Relaxed structures: HRhS2

In HRhS2, every Rh atom was replaced by Al, Ni or Ir. Each began in the structure of HRhS2, and the atoms and the lattice relaxed within its symmetry.

HRhS2 (Pmn21), relaxed in r2SCAN+D3(BJ) (VASP):
{"group": "Pmn2_1", "cell": {"a": 3.54, "b": 7.627, "c": 4.622}, "sites": [["H", "2a", 0, 0.6044, 0.7751], ["Rh", "2a", 0, 0.1371, 0.9947], ["S", "2a", 0, 0.0694, 0.4896], ["S", "2a", 0, 0.6554, 0.496]]}

HRhS2 (Pmn21), relaxed in rev-vdW-DF2 (VASP):
{"group": "Pmn2_1", "cell": {"a": 3.56, "b": 7.67, "c": 4.633}, "sites": [["H", "2a", 0, 0.6049, 0.7773], ["Rh", "2a", 0, 0.137, 0.9937], ["S", "2a", 0, 0.0679, 0.4886], ["S", "2a", 0, 0.6562, 0.4957]]}

HAlS2 (Pmn21), relaxed in r2SCAN+D3(BJ) (VASP):
{"group": "Pmn2_1", "cell": {"a": 3.45, "b": 7.674, "c": 4.834}, "sites": [["Al", "2a", 0, 0.1267, 0.0106], ["H", "2a", 0, 0.606, 0.7507], ["S", "2a", 0, 0.093, 0.5086], ["S", "2a", 0, 0.6583, 0.4855]]}

HAlS2 (Pmn21), relaxed in rev-vdW-DF2 (VASP):
{"group": "Pmn2_1", "cell": {"a": 3.468, "b": 7.667, "c": 4.879}, "sites": [["Al", "2a", 0, 0.1269, 0.0117], ["H", "2a", 0, 0.603, 0.7499], ["S", "2a", 0, 0.0943, 0.5094], ["S", "2a", 0, 0.6562, 0.4844]]}

HNiS2 (Pmn21), relaxed in r2SCAN+D3(BJ) (VASP):
{"group": "Pmn2_1", "cell": {"a": 3.285, "b": 7.167, "c": 4.836}, "sites": [["H", "2a", 0, 0.6065, 0.7549], ["Ni", "2a", 0, 0.1208, 0.0059], ["S", "2a", 0, 0.0886, 0.5038], ["S", "2a", 0, 0.6666, 0.4908]]}

HNiS2 (Pmn21), relaxed in rev-vdW-DF2 (VASP):
{"group": "Pmn2_1", "cell": {"a": 3.314, "b": 7.185, "c": 4.84}, "sites": [["H", "2a", 0, 0.6049, 0.7574], ["Ni", "2a", 0, 0.1218, 0.0051], ["S", "2a", 0, 0.0877, 0.5025], ["S", "2a", 0, 0.6656, 0.4903]]}

HIrS2 (Pmn21), relaxed in rev-vdW-DF2 (VASP):
{"group": "Pmn2_1", "cell": {"a": 3.609, "b": 7.649, "c": 4.63}, "sites": [["H", "2a", 0, 0.6003, 0.7755], ["Ir", "2a", 0, 0.1388, 0.9941], ["S", "2a", 0, 0.0649, 0.4906], ["S", "2a", 0, 0.6552, 0.4952]]}

HNiS2 (Pmn21), held on the lattice of HRhS2, relaxed in r2SCAN+D3(BJ) (VASP):
{"group": "Pmn2_1", "cell": {"a": 3.54, "b": 7.618, "c": 4.626}, "sites": [["H", "2a", 0, 0.6267, 0.7642], ["Ni", "2a", 0, 0.1205, 0.0028], ["S", "2a", 0, 0.0724, 0.5002], ["S", "2a", 0, 0.6837, 0.4882]]}

HNiS2 (Pmn21), held on the lattice of HRhS2, relaxed in rev-vdW-DF2 (VASP):
{"group": "Pmn2_1", "cell": {"a": 3.559, "b": 7.662, "c": 4.635}, "sites": [["H", "2a", 0, 0.6224, 0.7655], ["Ni", "2a", 0, 0.1239, 0.0027], ["S", "2a", 0, 0.0692, 0.4995], ["S", "2a", 0, 0.6809, 0.4877]]}
